NbCu3 (I4/mmm)

This crystal was derived from NbAl3 (I4/mmm) by replacing Al by Cu.

How was it computed?
The geometry is from r2SCAN (our DFT code, 500 eV cutoff) under symmetry constraints. Values from the hybrid HSE06 (our DFT code) and PBEsol (our DFT code) follow a separate relaxation.

Computing times, on virtual CPUs of a shared AMD EPYC server
Method | k-points | One run
r2SCAN (our DFT code) | 10×10×10 | 24 s on 1 CPU
r2SCAN (GPAW) | 10×10×10 | not given
PBEsol (our DFT code) | 10×10×10 | 17 s on 1 CPU
r2SCAN+SOC (VASP) | 10×10×10 | not given
r2SCAN (our DFT code, second run) | 10×10×10 | 11 s on 1 CPU
OFR2 (VASP) | 10×10×10 | not given
HSE03 (our DFT code) | 8×8×8 | 35 s on 4 CPUs
HSE06 (our DFT code) | 8×8×8 | 26 s on 4 CPUs
One run is the wall time to compute the 4-atom cell from scratch, at fixed geometry with those k-points, plus any analysis of its bands, orbitals and charges, which differs between methods.

The cell's proportions changed by 58% as it relaxed. To within 0.02 Å, the relaxed crystal has the higher symmetry Fm-3m. In a test of crystals so near a higher symmetry, about one in twenty had stopped over 1 meV per atom short of its minimum. HSE06 tends to make a metal's bands too wide and its moments too large, so a GGA is often nearer to measurement. The density of states is a broadened average over interpolated bands, and can be 20% or more from the value at the Fermi level itself.

Where are the atoms?
data_NbCu3
_symmetry_space_group_name_H-M 'I4/mmm'
_symmetry_Int_Tables_number 139
_cell_length_a 4.202
_cell_length_b 4.202
_cell_length_c 5.942
_cell_angle_alpha 90
_cell_angle_beta 90
_cell_angle_gamma 90
loop_
_atom_site_label
_atom_site_fract_x
_atom_site_fract_y
_atom_site_fract_z
Cu1 0 0 0.5
Cu2 0 0.5 0.25
Nb1 0 0 0

What is known of its stability?
At 0 K, r2SCAN finds no imaginary vibration at the zone centre, though the machine-learned potential PET-OMat-S finds it unstable, with imaginary vibration in a supercell of 32 atoms (down to 29i cm⁻¹). In r2SCAN it is unstable against its elements.

What does the calculation predict?
Property | Method and value
Formation energy (eV/atom) | r2SCAN gives 0.087, HSE06 gives 0.149, PBEsol gives 0.081
Volume per atom (Å³) | r2SCAN gives 13.12, HSE06 gives 13.32, PBEsol gives 12.94
Bulk modulus (GPa) | HSE06 gives 164, PBEsol gives 184
Density of states at E_F (states/eV per atom) | r2SCAN gives 0.36, HSE06 gives 0.26, PBEsol gives 0.38
Shear modulus (GPa) | HSE06 gives 55, PBEsol gives 54
Highest phonon at Γ (cm⁻¹) | r2SCAN gives 238, HSE06 gives 236, PBEsol gives 240

It has no band gap in r2SCAN, and the states at the Fermi level are mainly Nb d and Cu d. It has none in HSE03 or HSE06 either.